Computed properties of LuScAs2O8 (I-4m2)

This crystal was built from ScVO4 (I41/amd) by replacing 50% of the Sc by Lu in an ordered pattern, then replacing V by As.

The geometry is from HSE06 (our DFT code, 420 eV cutoff) under symmetry constraints. Single-point runs followed with mBJ (VASP). Values from r2SCAN (our DFT code) and the machine-learned potential MACE-MPA-0 follow a separate relaxation.

Computing times, on virtual CPUs of a shared AMD EPYC server
Method | k-points | One run
HSE06 (our DFT code) | 6×6×6 | 77 s on 4 CPUs
r2SCAN (our DFT code) | 6×6×6 | 47 s on 1 CPU
mBJ (VASP) | 6×6×6 | not given
TASK (GPAW) | 6×6×6 | not given
M06-SX (VASP) | 3×3×3 | not given
HSE06+BSE (VASP) | 5×5×5 | not given
MACE-MPA-0 | n/a | under 1 s on 1 CPU
One run is the wall time to compute the 12-atom cell from scratch, at fixed geometry with those k-points, plus any analysis of its bands, orbitals and charges, which differs between methods. The time of a method with +BSE in its name includes its semilocal bands and screening, but not the run whose gap it borrows.

The crystal is tetragonal, I-4m2 (No. 119), with a = 6.870 Å, c = 6.161 Å. Its sites are O 8i (0, 0.181, 0.317), 8i (0.313, 0, 0.073); Lu 2c (0, 1/2, 1/4); Sc 2a (0, 0, 0); As 2b (0, 0, 1/2), 2d (1/2, 0, 1/4). Lu has 8 O at 2.23 to 2.37 Å; Sc has 8 O at 2.20 to 2.31 Å; As has 4 O at 1.68 Å.

Property | Method and value
Band gap (eV) | HSE06 gives 6.02, r2SCAN gives 4.67, mBJ gives 5.18
Formation energy (eV/atom) | HSE06 gives −2.413, r2SCAN gives −2.524
Volume per atom (Å³) | HSE06 gives 12.11, r2SCAN gives 12.07, MACE-MPA-0 gives 12.54
Bulk modulus (GPa) | MACE-MPA-0 gives 142
Harmonic-mean electron mass (m_e) | r2SCAN gives 0.519, mBJ gives 0.892
Shear modulus (GPa) | MACE-MPA-0 gives 65
Debye temperature from elasticity (K) | MACE-MPA-0 gives 492
Highest TO phonon at Γ (cm⁻¹) | HSE06 gives 932, r2SCAN gives 915, MACE-MPA-0 gives 867

In HSE06 the gap is direct.

At 0 K, HSE06 finds no imaginary vibration at the zone centre.